Crystal record: Cu2HgPbSe2Te2 (C2)

Cu2HgPbSe2Te2 was built from Cu2HgGeSe2Te2 (C2) by replacing Ge by Pb.

VASP relaxed the cell in r2SCAN, with PBE PAW potentials (Cu, Se, Te, Hg, Pb_d), a 500 eV cutoff, Gaussian smearing of 0.1 eV. That geometry also served for the hybrid HSE06 (VASP). A copy was also relaxed with PBEsol (VASP) and the machine-learned potential MACE-MPA-0.

Computing times, on virtual CPUs of a shared Intel Xeon server
Method | k-points | One run
r2SCAN (VASP) | 7×7×7 | not given
r2SCAN (GPAW) | 7×7×7 | 6.6 min on 8 CPUs
PBEsol (VASP) | 7×7×7 | not given
MS-PBEl (VASP) | 7×7×7 | not given
HSE06 (VASP) | 6×6×6 | not given
MACE-MPA-0 | n/a | under 1 s on 1 CPU
One run is the wall time to compute the 8-atom cell from scratch, at fixed geometry with those k-points, plus any analysis of its bands, orbitals and charges, which differs between methods. HSE06 (VASP) takes its exact exchange from every second k-point along each axis.

HSE06 tends to make a metal's bands too wide and its moments too large, so a GGA is often nearer to measurement. The density of states is a broadened average over interpolated bands, and can be 20% or more from the value at the Fermi level itself.

The crystal is monoclinic (C2). Its primitive cell in extended XYZ format, in Å:
8
Lattice="6.7937 -3.0499 0.0761 6.7937 3.0499 0.0761 -2.7823 0 5.4259" pbc="T T T"
Cu 2.629 -0.006 1.537
Cu 8.176 -0.006 4.041
Pb 5.403 -2.877 2.789
Se 7.695 -1.478 2.195
Se 3.11 -1.478 3.383
Te 6.306 1.515 4.975
Te 4.5 1.515 0.603
Hg 6.794 -0.034 0.076

At 0 K, MACE-MPA-0 finds no imaginary vibration in a supercell of 64 atoms.

Property | r2SCAN | HSE06 | PBEsol | MACE-MPA-0
Formation energy (eV/atom) | −0.212 | n/a | −0.123 | −0.171
Volume per atom (Å³) | 28.27 | n/a | 27.55 | 29.24
Bulk modulus (GPa) | n/a | n/a | n/a | 40
Density of states at E_F (states/eV per atom) | 0.24 | 0.08 | 0.29 | n/a

It has no band gap in r2SCAN, and the states at the Fermi level are mainly Cu d, Te p and Se p. It has none in HSE06 either.